Relaxed structures: La2RuAlO6

In La2RuAlO6 at 4 GPa, every Ru atom was replaced by Sc or Co. Each began in the structure of La2RuAlO6, and the atoms and the lattice relaxed at 4 GPa within its symmetry.

La2RuAlO6 (P4/mmm), at 4 GPa, relaxed in PBE (VASP):
{"group": "P4/mmm", "cell": {"a": 5.502, "c": 3.817}, "sites": [["Al", "1a", 0, 0, 0], ["La", "2e", 0, 0.5, 0.5], ["O", "1b", 0, 0, 0.5], ["O", "1d", 0.5, 0.5, 0.5], ["O", "4j", 0.2402, 0.2402, 0], ["Ru", "1c", 0.5, 0.5, 0]]}

La2CoAlO6 (P4/mmm), at 4 GPa, spin-polarized, relaxed in PBE (VASP):
{"group": "P4/mmm", "cell": {"a": 5.349, "c": 3.79}, "sites": [["Al", "1a", 0, 0, 0], ["Co", "1c", 0.5, 0.5, 0], ["La", "2e", 0, 0.5, 0.5], ["O", "1b", 0, 0, 0.5], ["O", "1d", 0.5, 0.5, 0.5], ["O", "4j", 0.2489, 0.2489, 0]]}
